Relaxed structures: NaAlAsH

In NaAlAsH, every Al atom was replaced by Sc, Ga or In. Each began in the structure of NaAlAsH, and the atoms and the lattice relaxed within its symmetry.

NaAlAsH (P63mc), relaxed in PBEsol (GPAW):
{"group": "P6_3mc", "cell": {"a": 3.982, "c": 10.77}, "sites": [["Al", "2a", 0, 0, 0.2298], ["As", "2b", "1/3", "2/3", 0.3092], ["H", "2a", 0, 0, 0.0744], ["Na", "2b", "1/3", "2/3", 0.0005]]}

NaGaAsH (P63mc), relaxed in PBEsol (GPAW):
{"group": "P6_3mc", "cell": {"a": 3.976, "c": 10.772}, "sites": [["As", "2b", "1/3", "2/3", 0.311], ["Ga", "2a", 0, 0, 0.2277], ["H", "2a", 0, 0, 0.0717], ["Na", "2b", "1/3", "2/3", 0.0035]]}

NaGaAsH (P63mc), relaxed in r2SCAN (GPAW):
{"group": "P6_3mc", "cell": {"a": 3.974, "c": 10.829}, "sites": [["As", "2b", "1/3", "2/3", 0.3092], ["Ga", "2a", 0, 0, 0.228], ["H", "2a", 0, 0, 0.0745], ["Na", "2b", "1/3", "2/3", 0.0022]]}

NaGaAsH (P63mc), relaxed in HSE06 (VASP):
{"group": "P6_3mc", "cell": {"a": 3.974, "c": 10.902}, "sites": [["As", "2b", "1/3", "2/3", 0.3083], ["Ga", "2a", 0, 0, 0.2275], ["H", "2a", 0, 0, 0.0772], ["Na", "2b", "1/3", "2/3", 0.001]]}

NaInAsH (P63mc), relaxed in r2SCAN (GPAW):
{"group": "P6_3mc", "cell": {"a": 4.224, "c": 10.998}, "sites": [["As", "2b", "1/3", "2/3", 0.3207], ["H", "2a", 0, 0, 0.0655], ["In", "2a", 0, 0, 0.2305], ["Na", "2b", "1/3", "2/3", 0.9972]]}

NaInAsH (P63mc), relaxed in LDA (SIESTA):
{"group": "P6_3mc", "cell": {"a": 4.192, "c": 10.557}, "sites": [["As", "2b", "1/3", "2/3", 0.3257], ["H", "2a", 0, 0, 0.0575], ["In", "2a", 0, 0, 0.2293], ["Na", "2b", "1/3", "2/3", 0.0014]]}

NaScAsH (P63mc), held on the lattice of NaAlAsH, relaxed in PBEsol (GPAW):
{"group": "P6_3mc", "cell": {"a": 3.982, "c": 10.77}, "sites": [["As", "2b", "1/3", "2/3", 0.3256], ["H", "2a", 0, 0, 0.0569], ["Na", "2b", "1/3", "2/3", 0.9964], ["Sc", "2a", 0, 0, 0.235]]}

NaScAsH (P63mc), held on the lattice of NaAlAsH, relaxed in r2SCAN (GPAW):
{"group": "P6_3mc", "cell": {"a": 3.988, "c": 10.823}, "sites": [["As", "2b", "1/3", "2/3", 0.3253], ["H", "2a", 0, 0, 0.0588], ["Na", "2b", "1/3", "2/3", 0.9951], ["Sc", "2a", 0, 0, 0.2347]]}

NaScAsH (P63mc), held on the lattice of NaAlAsH, relaxed in HSE06 (VASP):
{"group": "P6_3mc", "cell": {"a": 3.981, "c": 10.914}, "sites": [["As", "2b", "1/3", "2/3", 0.326], ["H", "2a", 0, 0, 0.0596], ["Na", "2b", "1/3", "2/3", 0.9941], ["Sc", "2a", 0, 0, 0.2342]]}
